Y2Pd6Al (C2/m)

This crystal was modelled from Y2Pt6Al (C2/m) by replacing Pt by Pd.

How was it computed?
The geometry is from r2SCAN (VASP, 450 eV cutoff) under symmetry constraints. Values from PBEsol (VASP), the machine-learned potential MACE-MPA-0 and SG4 (VASP) follow a separate relaxation.

Computing times, on virtual CPUs of a shared Intel Xeon server
Method | k-points | One run
r2SCAN (VASP) | 7×7×5 | not given
r2SCAN (GPAW) | 7×7×5 | 9.3 min on 8 CPUs
PBEsol (VASP) | 7×7×5 | not given
SG4 (VASP) | 7×7×5 | not given
MACE-MPA-0 | n/a | under 1 s on 1 CPU
One run is the wall time to compute the 9-atom cell from scratch, at fixed geometry with those k-points, plus any analysis of its bands, orbitals and charges, which differs between methods.

SG4 is a GGA for solids, built on the semiclassical atom's expansion to fourth order. The density of states is a broadened average over interpolated bands, and can be 20% or more from the value at the Fermi level itself.

Where are the atoms?
Monoclinic, C2/m (No. 12), with a = 9.729 Å, b = 5.651 Å, c = 6.033 Å, β = 104.3°
Al 2a (0, 0, 0)
Y 4i (0.356, 0, 0.157)
Pd 4i (0.125, 0, 0.698), 8j (0.131, 0.259, 0.312)

What does the calculation predict?
Method | Formation energy (eV/atom) | Volume per atom (Å³) | Bulk modulus (GPa) | Density of states at E_F (states/eV per atom)
r2SCAN | −0.902 | 17.86 | n/a | 0.33
PBEsol | −0.852 | 17.39 | n/a | 0.35
MACE-MPA-0 | −0.867 | 18.31 | 109 | n/a
SG4 | −0.828 | 17.40 | n/a | 0.35

It has no band gap in r2SCAN, and the states at the Fermi level are mainly Pd d and Pd p.

What is known of its stability?
At 0 K, MACE-MPA-0 finds no imaginary vibration in a supercell of 72 atoms.